Relaxed structures from a DFT study of interstitial Co in ZrO2 (Pca21)

They can include metastable forms and reference structures, such as a clean host or a free molecule. Learned potentials proposed many of the starting structures, and made any amorphous part.

A periodic cell (CoO64Zr32, charge +3), relaxed in r2SCAN:
97
Lattice="10.5722 0 0 5.2861 -10.1442 0 5.2861 0 -10.1948" pbc="T T T"
O 9.333 -4.909 -8.957
O 11.942 -0.257 -8.952
O 14.651 -9.953 -8.896
O 17.32 -5.32 -8.912
O 12.014 -5.232 -8.941
O 14.656 -4.875 -8.935
O 6.766 -0.18 -8.914
O 20.051 -9.886 -8.821
O 16.473 -7.907 -8.481
O 6.029 -2.932 -8.454
O 11.269 -7.862 -8.424
O 13.873 -7.233 -8.376
O 11.274 -2.908 -8.391
O 8.651 -2.244 -8.444
O 13.937 -2.159 -8.397
O 8.739 -7.429 -8.242
Zr 15.681 -6.219 -7.654
Zr 10.471 -6.052 -7.691
Zr 7.766 -3.906 -7.681
Zr 13.07 -3.861 -7.662
Zr 5.155 -1.327 -7.669
Zr 17.988 -8.981 -7.649
Zr 13.08 -8.934 -7.594
Zr 10.334 -1.242 -7.646
Co 9.956 -8.703 -7.421
O 11.275 -9.842 -6.596
O 8.859 -9.855 -6.39
O 6.494 -5.192 -6.375
O 11.816 -5.224 -6.369
O 9.155 -4.915 -6.384
O 14.441 -4.857 -6.374
O 11.571 -0.131 -6.353
O 14.209 -10.08 -6.314
O 9.951 -7.363 -6.042
O 7.123 -2.719 -5.993
O 17.668 -7.874 -5.876
O 15.115 -7.298 -5.904
O 12.49 -2.837 -5.876
O 4.562 -2.151 -5.87
O 9.838 -2.272 -5.828
O 12.532 -7.926 -5.736
Zr 8.074 -6.27 -5.152
Zr 13.417 -6.26 -5.099
Zr 5.436 -3.866 -5.119
Zr 10.773 -3.893 -5.074
Zr 13.353 -1.187 -5.101
Zr 15.949 -8.921 -5.017
Zr 8.148 -1.325 -4.955
Zr 10.727 -8.811 -4.796
O 6.764 -0.141 -3.912
O 9.399 -10.046 -3.806
O 6.755 -5.296 -3.846
O 12.033 -5.282 -3.814
O 9.364 -4.927 -3.838
O 14.701 -4.908 -3.821
O 12.052 -0.181 -3.818
O 14.713 -10.029 -3.743
O 8.868 -7.438 -3.544
O 6.12 -2.855 -3.379
O 3.421 -2.262 -3.358
O 6.1 -7.942 -3.278
O 14.042 -7.336 -3.324
O 11.343 -2.904 -3.297
O 8.733 -2.264 -3.229
O 11.422 -7.923 -3.115
Zr 7.833 -8.981 -2.581
Zr 5.162 -6.27 -2.55
Zr 7.793 -3.956 -2.558
Zr 13.115 -3.907 -2.558
Zr 5.165 -1.245 -2.569
Zr 13.158 -8.993 -2.518
Zr 10.44 -6.22 -2.534
Zr 10.498 -1.243 -2.502
O 9.185 -9.984 -1.283
O 6.54 -5.258 -1.286
O 11.851 -5.312 -1.268
O 3.891 -4.93 -1.28
O 9.192 -4.905 -1.288
O 1.286 -0.202 -1.289
O 6.553 -0.225 -1.329
O 14.496 -9.991 -1.204
O 7.242 -7.946 -0.775
O 9.838 -7.296 -0.802
O 1.946 -2.883 -0.781
O 7.229 -2.885 -0.765
O 4.588 -2.226 -0.795
O 12.557 -8.027 -0.663
O 4.587 -7.297 -0.743
O 9.893 -2.211 -0.693
Zr 5.519 -8.987 -0.088
Zr 10.715 -9.003 -0.074
Zr 8.117 -6.27 -0.003
Zr 13.39 -6.303 -0.033
Zr 5.456 -3.884 -0.034
Zr 10.781 -3.925 -0.039
Zr 2.822 -1.186 -0.006
Zr 8.085 -1.232 -0.029

A periodic cell (CoO64Zr32, charge +3, atomic moments summing to 2 μB), relaxed in r2SCAN:
97
Lattice="10.5722 0 0 5.2861 -10.1442 0 5.2861 0 -10.1948" pbc="T T T"
O 9.317 -4.89 -8.969
O 11.934 -0.255 -8.964
O 14.651 -9.95 -8.915
O 19.998 -9.945 -8.916
O 11.991 -5.256 -8.948
O 17.306 -5.315 -8.924
O 14.642 -4.874 -8.949
O 6.755 -0.168 -8.932
O 16.469 -7.905 -8.488
O 6.018 -2.93 -8.463
O 11.265 -7.889 -8.391
O 13.866 -7.236 -8.386
O 11.261 -2.922 -8.392
O 8.644 -2.227 -8.444
O 13.922 -2.176 -8.403
O 8.749 -7.399 -8.262
Zr 17.997 -8.963 -7.686
Zr 15.674 -6.212 -7.667
Zr 10.437 -6.024 -7.687
Zr 7.757 -3.897 -7.698
Zr 13.061 -3.873 -7.678
Zr 5.138 -1.328 -7.695
Zr 10.348 -1.239 -7.659
Zr 13.107 -8.95 -7.612
Co 10.025 -8.726 -7.397
O 11.342 -9.903 -6.565
O 8.901 -9.877 -6.457
O 6.498 -5.201 -6.384
O 11.81 -5.224 -6.376
O 9.149 -4.885 -6.397
O 14.44 -4.857 -6.386
O 11.605 -0.129 -6.375
O 14.241 -10.073 -6.332
O 9.923 -7.305 -5.964
O 7.133 -2.735 -5.99
O 17.7 -7.89 -5.884
O 15.124 -7.295 -5.913
O 12.496 -2.843 -5.881
O 4.566 -2.154 -5.883
O 12.532 -7.922 -5.754
O 9.853 -2.252 -5.83
Zr 8.081 -6.264 -5.152
Zr 13.417 -6.252 -5.109
Zr 5.441 -3.867 -5.126
Zr 10.773 -3.888 -5.082
Zr 13.361 -1.197 -5.115
Zr 15.966 -8.922 -5.042
Zr 8.148 -1.312 -4.979
Zr 10.761 -8.796 -4.803
O 6.773 -0.135 -3.903
O 9.4 -10.025 -3.841
O 14.713 -10.019 -3.775
O 6.75 -5.283 -3.85
O 12.032 -5.279 -3.822
O 9.36 -4.912 -3.848
O 14.698 -4.9 -3.83
O 12.054 -0.183 -3.836
O 8.83 -7.403 -3.49
O 6.109 -2.846 -3.383
O 3.414 -2.247 -3.364
O 6.088 -7.945 -3.287
O 14.034 -7.323 -3.332
O 11.344 -2.906 -3.302
O 8.727 -2.255 -3.253
O 11.416 -7.918 -3.112
Zr 7.825 -8.974 -2.591
Zr 5.163 -6.265 -2.562
Zr 7.788 -3.939 -2.562
Zr 13.115 -3.907 -2.565
Zr 5.162 -1.231 -2.583
Zr 13.163 -8.984 -2.53
Zr 10.429 -6.208 -2.544
Zr 10.494 -1.237 -2.535
O 9.184 -9.98 -1.303
O 14.503 -9.992 -1.257
O 6.54 -5.261 -1.293
O 11.849 -5.309 -1.278
O 3.893 -4.931 -1.291
O 9.188 -4.902 -1.3
O 1.283 -0.212 -1.308
O 6.555 -0.223 -1.337
O 7.235 -7.956 -0.766
O 9.84 -7.289 -0.799
O 1.95 -2.889 -0.778
O 7.229 -2.89 -0.76
O 4.584 -2.22 -0.807
O 12.564 -8.033 -0.66
O 4.589 -7.299 -0.75
O 9.889 -2.211 -0.72
Zr 5.497 -9.011 -0.121
Zr 10.714 -9 -0.091
Zr 10.771 -3.922 -0.056
Zr 8.113 -6.271 -0.018
Zr 13.39 -6.297 -0.038
Zr 5.459 -3.877 -0.048
Zr 2.82 -1.186 -0.02
Zr 8.098 -1.212 -0.036

A periodic cell (CoO64Zr32, charge +1), relaxed in r2SCAN:
97
Lattice="10.5722 0 0 5.2861 -10.1442 0 5.2861 0 -10.1948" pbc="T T T"
Zr 10.721 -8.969 -10.177
Zr 8.046 -1.206 -10.166
Co 13.827 -8.662 -9.982
O 19.915 -9.963 -8.91
O 14.677 -9.95 -8.922
O 17.28 -5.276 -8.938
O 11.981 -5.249 -8.933
O 9.351 -4.882 -8.931
O 14.619 -4.91 -8.932
O 6.621 -0.326 -8.855
O 12.038 -0.192 -8.911
O 13.853 -7.384 -8.551
O 11.236 -7.998 -8.358
O 16.605 -7.955 -8.373
O 8.632 -7.264 -8.388
O 11.272 -2.88 -8.38
O 8.63 -2.202 -8.369
O 13.914 -2.217 -8.382
O 5.972 -2.945 -8.347
Zr 10.394 -6.274 -7.66
Zr 15.697 -6.271 -7.683
Zr 7.759 -3.909 -7.655
Zr 12.959 -9.045 -7.594
Zr 18.373 -8.969 -7.622
Zr 13.033 -3.891 -7.643
Zr 5.088 -1.23 -7.643
Zr 10.411 -1.201 -7.642
O 14.404 -10.004 -6.368
O 6.484 -5.304 -6.399
O 11.774 -5.277 -6.383
O 9.135 -4.911 -6.382
O 14.42 -4.92 -6.398
O 11.77 -0.202 -6.378
O 9.128 -9.995 -6.343
O 6.462 -0.22 -6.333
O 15.1 -7.311 -5.926
O 7.209 -7.984 -5.801
O 12.465 -7.962 -5.823
O 9.836 -7.292 -5.844
O 7.215 -2.924 -5.816
O 12.493 -2.905 -5.828
O 4.55 -2.229 -5.811
O 9.855 -2.215 -5.836
Zr 10.709 -8.972 -5.076
Zr 15.988 -8.975 -5.139
Zr 8.083 -6.273 -5.114
Zr 13.362 -6.269 -5.117
Zr 5.431 -3.924 -5.131
Zr 10.715 -3.912 -5.109
Zr 8.073 -1.22 -5.095
Zr 13.361 -1.222 -5.094
O 9.337 -9.972 -3.784
O 14.637 -9.97 -3.829
O 6.694 -5.265 -3.842
O 11.986 -5.275 -3.836
O 9.335 -4.897 -3.837
O 14.628 -4.894 -3.841
O 6.705 -0.2 -3.822
O 11.97 -0.21 -3.842
O 5.983 -7.953 -3.321
O 11.29 -7.969 -3.272
O 8.65 -7.272 -3.294
O 13.943 -7.276 -3.318
O 5.982 -2.872 -3.299
O 11.271 -2.892 -3.286
O 3.34 -2.189 -3.257
O 8.636 -2.185 -3.268
Zr 7.723 -8.964 -2.648
Zr 13.081 -8.983 -2.593
Zr 5.12 -6.258 -2.567
Zr 10.42 -6.269 -2.562
Zr 7.754 -3.878 -2.594
Zr 13.036 -3.902 -2.574
Zr 5.128 -1.216 -2.553
Zr 10.416 -1.188 -2.549
O 14.438 -9.955 -1.275
O 11.81 -5.257 -1.288
O 6.5 -5.219 -1.303
O 3.873 -4.865 -1.288
O 9.172 -4.814 -1.311
O 6.534 -0.21 -1.291
O 1.207 -0.148 -1.278
O 9.064 -9.848 -1.201
O 12.575 -7.932 -0.778
O 7.203 -7.835 -0.821
O 4.605 -7.253 -0.735
O 9.909 -7.207 -0.72
O 1.915 -2.881 -0.745
O 7.212 -2.885 -0.738
O 9.882 -2.175 -0.709
O 4.564 -2.146 -0.727
Zr 8.079 -6.082 -0.065
Zr 10.945 -8.939 -0.002
Zr 13.403 -6.23 -0.018
Zr 5.43 -3.858 -0.017
Zr 10.747 -3.89 -0.013
Zr 8.108 -1.2 -0.017

A periodic cell (CoO64Zr32, charge +1, atomic moments summing to 2 μB), relaxed in r2SCAN:
97
Lattice="10.5722 0 0 5.2861 -10.1442 0 5.2861 0 -10.1948" pbc="T T T"
Zr 16.226 -8.983 -10.181
Zr 10.696 -8.942 -10.189
Zr 10.721 -3.86 -10.19
Zr 8.089 -1.255 -10.184
Co 13.806 -8.589 -9.997
O 14.702 -9.967 -8.91
O 19.963 -9.962 -8.901
O 17.278 -5.251 -8.914
O 11.98 -5.227 -8.903
O 9.352 -4.876 -8.914
O 14.629 -4.862 -8.919
O 12.066 -0.184 -8.9
O 6.765 -0.146 -8.912
O 11.275 -7.944 -8.364
O 16.611 -7.947 -8.368
O 8.647 -7.26 -8.382
O 13.889 -7.27 -8.399
O 6.023 -2.861 -8.393
O 11.293 -2.862 -8.369
O 8.654 -2.204 -8.377
O 13.942 -2.189 -8.354
Zr 15.694 -6.26 -7.668
Zr 18.379 -8.95 -7.616
Zr 10.404 -6.254 -7.643
Zr 7.768 -3.896 -7.643
Zr 13.052 -3.865 -7.626
Zr 5.135 -1.193 -7.641
Zr 10.425 -1.192 -7.628
Zr 13.019 -8.955 -7.519
O 6.493 -5.274 -6.372
O 11.788 -5.262 -6.361
O 9.14 -4.891 -6.362
O 14.438 -4.889 -6.374
O 11.789 -0.189 -6.366
O 9.149 -9.969 -6.349
O 14.423 -9.987 -6.345
O 6.485 -0.182 -6.347
O 15.115 -7.292 -5.884
O 7.219 -7.964 -5.807
O 12.472 -7.942 -5.767
O 9.848 -7.272 -5.83
O 7.215 -2.891 -5.825
O 12.504 -2.894 -5.809
O 4.574 -2.202 -5.829
O 9.86 -2.205 -5.823
Zr 10.705 -8.957 -5.067
Zr 16.007 -8.963 -5.12
Zr 8.085 -6.259 -5.096
Zr 13.383 -6.238 -5.096
Zr 5.445 -3.897 -5.106
Zr 10.724 -3.9 -5.092
Zr 8.086 -1.208 -5.079
Zr 13.378 -1.202 -5.101
O 9.338 -9.968 -3.81
O 14.644 -9.962 -3.816
O 6.708 -5.257 -3.817
O 11.985 -5.278 -3.813
O 9.349 -4.897 -3.816
O 14.642 -4.891 -3.823
O 6.706 -0.188 -3.82
O 11.982 -0.207 -3.828
O 5.986 -7.949 -3.327
O 8.654 -7.276 -3.286
O 13.941 -7.265 -3.294
O 6.001 -2.866 -3.284
O 11.277 -2.889 -3.269
O 3.358 -2.2 -3.275
O 8.646 -2.183 -3.263
O 11.276 -7.974 -3.237
Zr 7.732 -8.967 -2.618
Zr 13.082 -8.97 -2.579
Zr 7.758 -3.871 -2.565
Zr 13.048 -3.902 -2.57
Zr 5.126 -1.184 -2.553
Zr 5.13 -6.262 -2.547
Zr 10.405 -6.271 -2.544
Zr 10.424 -1.179 -2.544
O 9.121 -9.948 -1.262
O 14.448 -9.945 -1.263
O 11.785 -5.275 -1.265
O 6.484 -5.201 -1.278
O 3.856 -4.87 -1.272
O 9.165 -4.851 -1.288
O 6.562 -0.229 -1.28
O 1.22 -0.146 -1.263
O 7.121 -7.804 -0.867
O 12.555 -7.935 -0.762
O 9.835 -7.284 -0.663
O 4.571 -7.24 -0.728
O 1.934 -2.898 -0.749
O 7.242 -2.894 -0.705
O 4.588 -2.174 -0.731
O 9.893 -2.177 -0.714
Zr 13.387 -6.229 -0.002
Zr 8.054 -6.09 -0.02
Zr 10.745 -3.89 -0.007
Zr 8.13 -1.205 -0.002

A periodic cell (CoO64Zr32, charge -1), relaxed in r2SCAN:
97
Lattice="10.5722 0 0 5.2861 -10.1442 0 5.2861 0 -10.1948" pbc="T T T"
Zr 13.353 -6.303 -10.169
Zr 10.731 -3.903 -10.176
O 14.614 -9.973 -8.962
O 19.902 -10.024 -9.019
O 6.725 -0.22 -8.996
O 11.942 -0.231 -8.95
O 17.294 -5.303 -8.918
O 12.033 -5.209 -8.904
O 9.355 -4.92 -8.912
O 14.657 -4.892 -8.912
O 11.435 -7.773 -8.665
O 16.542 -7.957 -8.406
O 13.948 -7.276 -8.357
O 6.029 -2.907 -8.398
O 8.649 -2.213 -8.393
O 13.939 -2.195 -8.379
O 8.685 -7.309 -8.347
O 11.277 -2.89 -8.347
Zr 18.202 -8.98 -7.666
Co 10.131 -8.704 -7.734
Zr 15.686 -6.259 -7.655
Zr 7.769 -3.91 -7.666
Zr 13.075 -3.869 -7.652
Zr 5.176 -1.176 -7.664
Zr 10.382 -1.184 -7.681
Zr 12.943 -8.983 -7.64
Zr 10.444 -6.239 -7.537
O 9.215 -9.874 -6.458
O 14.468 -9.94 -6.402
O 6.52 -5.275 -6.373
O 14.46 -4.866 -6.367
O 9.171 -4.839 -6.36
O 11.806 -0.217 -6.388
O 11.844 -5.242 -6.337
O 6.635 -0.356 -6.326
O 7.228 -7.97 -5.832
O 12.557 -7.951 -5.815
O 15.176 -7.239 -5.806
O 7.247 -2.939 -5.805
O 12.522 -2.878 -5.796
O 4.586 -2.176 -5.824
O 9.884 -2.18 -5.815
O 9.908 -7.08 -5.571
Zr 10.785 -8.936 -5.172
Zr 16.005 -8.971 -5.125
Zr 8.094 -6.243 -5.084
Zr 13.405 -6.238 -5.094
Zr 5.471 -3.887 -5.109
Zr 10.743 -3.888 -5.087
Zr 8.119 -1.201 -5.11
Zr 13.401 -1.18 -5.129
O 9.352 -9.956 -3.887
O 14.638 -9.965 -3.851
O 11.986 -0.207 -3.869
O 6.702 -5.261 -3.803
O 12.004 -5.26 -3.811
O 14.647 -4.882 -3.818
O 9.336 -4.847 -3.791
O 6.714 -0.176 -3.83
O 5.979 -7.979 -3.298
O 13.924 -7.261 -3.281
O 5.997 -2.884 -3.279
O 11.281 -2.904 -3.262
O 3.341 -2.183 -3.29
O 8.626 -2.198 -3.253
O 11.288 -7.954 -3.247
O 8.602 -7.241 -3.241
Zr 7.775 -8.977 -2.618
Zr 13.045 -8.961 -2.566
Zr 5.128 -6.27 -2.56
Zr 10.392 -6.27 -2.567
Zr 13.061 -3.896 -2.551
Zr 5.133 -1.175 -2.598
Zr 10.4 -1.202 -2.583
Zr 7.764 -3.901 -2.529
O 9.158 -9.97 -1.326
O 14.433 -9.994 -1.335
O 11.786 -5.285 -1.275
O 3.856 -4.908 -1.27
O 1.25 -0.239 -1.335
O 6.505 -0.208 -1.295
O 6.48 -5.281 -1.25
O 9.123 -4.917 -1.248
O 7.244 -7.975 -0.832
O 4.552 -7.303 -0.777
O 4.593 -2.208 -0.754
O 9.866 -2.223 -0.751
O 12.514 -7.991 -0.703
O 9.862 -7.273 -0.725
O 1.948 -2.916 -0.728
O 7.22 -2.908 -0.707
Zr 5.485 -8.994 -0.11
Zr 10.708 -8.985 -0.04
Zr 13.395 -6.283 -0.004
Zr 10.739 -3.912 -0.01
Zr 2.825 -1.202 -0.049
Zr 8.095 -1.198 -0.034

A periodic cell (CoO64Zr32, atomic moments summing to 1.1 μB), relaxed in r2SCAN:
97
Lattice="10.5722 0 0 5.2861 -10.1442 0 5.2861 0 -10.1948" pbc="T T T"
O 9.342 -4.844 -8.952
O 14.613 -9.956 -8.939
O 19.926 -9.924 -8.948
O 17.283 -5.271 -8.93
O 12.025 -5.198 -8.938
O 14.648 -4.878 -8.928
O 6.698 -0.169 -8.947
O 11.943 -0.23 -8.947
O 11.381 -7.792 -8.566
O 16.529 -7.946 -8.423
O 8.641 -7.25 -8.368
O 13.93 -7.263 -8.373
O 6.013 -2.883 -8.388
O 11.278 -2.891 -8.363
O 8.625 -2.183 -8.37
O 13.935 -2.166 -8.383
Zr 18.171 -8.978 -7.652
Zr 15.684 -6.25 -7.664
Zr 10.444 -6.103 -7.675
Zr 7.753 -3.888 -7.662
Zr 13.085 -3.856 -7.659
Zr 10.383 -1.188 -7.673
Zr 13.002 -8.967 -7.631
Zr 5.152 -1.167 -7.637
Co 9.999 -8.58 -7.484
O 9.14 -9.976 -6.386
O 14.454 -9.952 -6.379
O 6.521 -5.286 -6.386
O 11.825 -5.249 -6.371
O 9.178 -4.867 -6.386
O 14.451 -4.884 -6.381
O 11.769 -0.214 -6.372
O 6.618 -0.359 -6.308
O 9.886 -7.281 -5.879
O 7.196 -7.969 -5.829
O 12.545 -7.98 -5.813
O 15.164 -7.257 -5.827
O 7.254 -2.952 -5.796
O 12.523 -2.892 -5.816
O 4.589 -2.213 -5.825
O 9.884 -2.201 -5.826
Zr 10.812 -9.025 -5.094
Zr 15.996 -8.974 -5.1
Zr 8.111 -6.269 -5.135
Zr 13.4 -6.262 -5.109
Zr 5.469 -3.907 -5.11
Zr 10.754 -3.889 -5.094
Zr 8.132 -1.223 -5.101
Zr 13.389 -1.205 -5.101
O 9.373 -9.991 -3.836
O 14.65 -9.986 -3.823
O 6.727 -5.295 -3.833
O 12.014 -5.274 -3.827
O 9.366 -4.906 -3.837
O 14.653 -4.902 -3.832
O 6.74 -0.211 -3.798
O 12.005 -0.207 -3.841
O 5.994 -7.985 -3.272
O 11.309 -7.957 -3.275
O 8.663 -7.287 -3.333
O 13.944 -7.278 -3.293
O 6 -2.912 -3.27
O 11.292 -2.906 -3.273
O 3.359 -2.208 -3.279
O 8.658 -2.226 -3.261
Zr 7.791 -8.974 -2.603
Zr 5.139 -6.269 -2.568
Zr 10.42 -6.269 -2.565
Zr 7.775 -3.919 -2.564
Zr 13.069 -3.907 -2.558
Zr 5.14 -1.206 -2.561
Zr 10.418 -1.213 -2.564
Zr 13.063 -8.964 -2.55
O 9.151 -9.968 -1.296
O 14.448 -9.975 -1.292
O 6.507 -5.27 -1.277
O 11.797 -5.274 -1.282
O 3.873 -4.899 -1.286
O 9.146 -4.903 -1.278
O 1.242 -0.214 -1.306
O 6.51 -0.196 -1.281
O 7.236 -7.958 -0.803
O 4.564 -7.28 -0.76
O 9.854 -7.274 -0.754
O 12.503 -7.971 -0.725
O 1.949 -2.897 -0.731
O 7.232 -2.879 -0.737
O 4.583 -2.183 -0.726
O 9.877 -2.196 -0.728
Zr 5.482 -8.973 -0.1
Zr 10.705 -8.982 -0.039
Zr 8.088 -6.28 -0.001
Zr 13.38 -6.273 -0.017
Zr 5.465 -3.872 -0.033
Zr 10.747 -3.898 -0.016
Zr 2.804 -1.185 -0.017
Zr 8.101 -1.19 -0.018

A periodic cell (CoO64Zr32, charge +2, atomic moments summing to 1 μB), relaxed in r2SCAN:
97
Lattice="10.5722 0 0 5.2861 -10.1442 0 5.2861 0 -10.1948" pbc="T T T"
Zr 10.675 -8.958 -10.183
Zr 8.047 -1.284 -10.188
Co 13.855 -8.646 -9.999
O 19.949 -9.979 -8.901
O 14.689 -9.917 -8.926
O 17.281 -5.257 -8.932
O 11.977 -5.231 -8.925
O 9.35 -4.877 -8.928
O 14.62 -4.91 -8.931
O 6.747 -0.173 -8.906
O 12.063 -0.185 -8.91
O 13.833 -7.38 -8.55
O 11.246 -7.973 -8.354
O 16.618 -7.949 -8.384
O 8.639 -7.27 -8.401
O 6.014 -2.879 -8.404
O 11.283 -2.864 -8.387
O 8.641 -2.192 -8.387
O 13.936 -2.217 -8.376
Zr 10.393 -6.269 -7.653
Zr 15.704 -6.271 -7.685
Zr 7.766 -3.903 -7.655
Zr 18.381 -8.958 -7.607
Zr 13.037 -3.877 -7.632
Zr 5.118 -1.214 -7.643
Zr 10.418 -1.197 -7.64
Zr 12.971 -8.986 -7.5
O 14.4 -10.012 -6.358
O 6.479 -5.295 -6.403
O 11.776 -5.276 -6.378
O 9.128 -4.908 -6.377
O 14.428 -4.917 -6.4
O 11.768 -0.197 -6.376
O 9.127 -9.989 -6.335
O 6.46 -0.202 -6.34
O 15.072 -7.328 -5.953
O 7.195 -7.975 -5.804
O 12.444 -7.956 -5.777
O 9.825 -7.292 -5.842
O 7.202 -2.912 -5.838
O 12.492 -2.907 -5.822
O 4.554 -2.223 -5.836
O 9.851 -2.221 -5.85
Zr 10.68 -8.973 -5.059
Zr 15.984 -8.975 -5.134
Zr 8.076 -6.27 -5.109
Zr 13.364 -6.249 -5.112
Zr 5.429 -3.917 -5.134
Zr 10.709 -3.912 -5.109
Zr 8.074 -1.231 -5.089
Zr 13.36 -1.224 -5.095
O 9.324 -9.982 -3.774
O 14.634 -9.975 -3.827
O 6.686 -5.264 -3.843
O 11.966 -5.294 -3.831
O 9.334 -4.907 -3.834
O 14.618 -4.894 -3.849
O 6.698 -0.205 -3.828
O 11.964 -0.214 -3.842
O 5.979 -7.955 -3.318
O 8.643 -7.28 -3.291
O 13.941 -7.278 -3.326
O 5.987 -2.873 -3.306
O 11.27 -2.897 -3.287
O 3.344 -2.204 -3.264
O 8.638 -2.196 -3.277
O 11.272 -7.986 -3.243
Zr 7.712 -8.971 -2.646
Zr 13.084 -8.987 -2.605
Zr 5.112 -6.257 -2.573
Zr 10.406 -6.28 -2.565
Zr 7.753 -3.885 -2.598
Zr 13.03 -3.916 -2.592
Zr 5.13 -1.223 -2.562
Zr 10.416 -1.191 -2.551
O 14.43 -9.958 -1.269
O 11.787 -5.288 -1.281
O 6.491 -5.223 -1.301
O 3.863 -4.866 -1.292
O 9.168 -4.845 -1.311
O 6.547 -0.23 -1.293
O 1.198 -0.149 -1.269
O 9.049 -9.864 -1.189
O 12.581 -7.932 -0.783
O 7.2 -7.844 -0.8
O 1.919 -2.917 -0.762
O 9.843 -7.286 -0.665
O 4.601 -7.244 -0.742
O 7.222 -2.902 -0.737
O 9.886 -2.19 -0.72
O 4.572 -2.148 -0.731
Zr 8.05 -6.059 -0.056
Zr 11.005 -8.961 -0.005
Zr 13.399 -6.22 -0.013
Zr 5.428 -3.86 -0.014
Zr 10.737 -3.908 -0.017
Zr 8.123 -1.225 -0.013

A periodic cell (CoO64Zr32, charge +2, atomic moments summing to 2.9 μB), relaxed in r2SCAN:
97
Lattice="10.5722 0 0 5.2861 -10.1442 0 5.2861 0 -10.1948" pbc="T T T"
O 9.329 -4.84 -8.963
O 14.646 -9.956 -8.916
O 19.979 -9.903 -8.876
O 17.294 -5.293 -8.925
O 12.009 -5.223 -8.948
O 14.643 -4.872 -8.941
O 11.955 -0.237 -8.941
O 6.724 -0.144 -8.925
O 11.355 -7.827 -8.467
O 16.519 -7.935 -8.431
O 13.925 -7.248 -8.396
O 6.005 -2.913 -8.421
O 11.27 -2.91 -8.382
O 8.614 -2.184 -8.374
O 13.924 -2.168 -8.39
O 8.704 -7.304 -8.309
Zr 18.091 -8.98 -7.657
Zr 15.684 -6.226 -7.664
Zr 10.443 -6.024 -7.706
Zr 7.755 -3.895 -7.673
Zr 13.074 -3.868 -7.662
Zr 10.38 -1.226 -7.661
Zr 13.122 -8.953 -7.644
Zr 5.144 -1.294 -7.641
Co 10.042 -8.645 -7.439
O 9.066 -9.964 -6.384
O 14.391 -9.986 -6.354
O 6.512 -5.253 -6.383
O 11.804 -5.234 -6.377
O 9.166 -4.892 -6.393
O 14.438 -4.884 -6.383
O 11.712 -0.179 -6.37
O 6.404 -0.103 -6.385
O 9.924 -7.349 -5.943
O 15.148 -7.276 -5.862
O 7.187 -2.851 -5.881
O 12.53 -7.958 -5.809
O 7.177 -7.949 -5.846
O 12.502 -2.865 -5.85
O 4.569 -2.211 -5.849
O 9.851 -2.212 -5.827
Zr 15.982 -8.956 -5.068
Zr 8.095 -6.276 -5.139
Zr 13.396 -6.268 -5.106
Zr 5.45 -3.907 -5.106
Zr 10.752 -3.874 -5.086
Zr 8.093 -1.215 -5.093
Zr 13.368 -1.205 -5.093
Zr 10.8 -8.961 -4.912
O 6.741 -5.291 -3.851
O 9.362 -4.912 -3.852
O 9.384 -10.011 -3.806
O 14.66 -9.987 -3.797
O 12.012 -5.276 -3.828
O 14.665 -4.908 -3.831
O 6.754 -0.195 -3.802
O 12.018 -0.197 -3.834
O 8.716 -7.328 -3.392
O 6.023 -7.973 -3.268
O 13.968 -7.293 -3.299
O 6.023 -2.903 -3.299
O 11.305 -2.905 -3.281
O 3.375 -2.227 -3.301
O 8.666 -2.224 -3.304
O 11.35 -7.952 -3.206
Zr 7.802 -8.976 -2.587
Zr 5.147 -6.268 -2.563
Zr 10.421 -6.242 -2.562
Zr 7.787 -3.914 -2.583
Zr 13.085 -3.915 -2.559
Zr 10.431 -1.222 -2.559
Zr 13.114 -8.969 -2.516
Zr 5.143 -1.231 -2.539
O 9.156 -9.973 -1.277
O 6.531 -5.265 -1.294
O 11.821 -5.296 -1.281
O 3.884 -4.912 -1.286
O 9.17 -4.898 -1.3
O 1.251 -0.219 -1.303
O 6.525 -0.204 -1.284
O 14.475 -9.979 -1.247
O 7.235 -7.958 -0.78
O 9.852 -7.278 -0.774
O 7.228 -2.873 -0.76
O 12.53 -7.991 -0.688
O 4.578 -7.284 -0.747
O 1.947 -2.899 -0.741
O 4.576 -2.194 -0.735
O 9.87 -2.209 -0.734
Zr 5.502 -8.983 -0.116
Zr 10.712 -8.985 -0.056
Zr 5.468 -3.877 -0.056
Zr 8.106 -6.266 -0.023
Zr 13.388 -6.282 -0.018
Zr 10.755 -3.916 -0.045
Zr 2.797 -1.19 -0.006
Zr 8.096 -1.207 -0.019
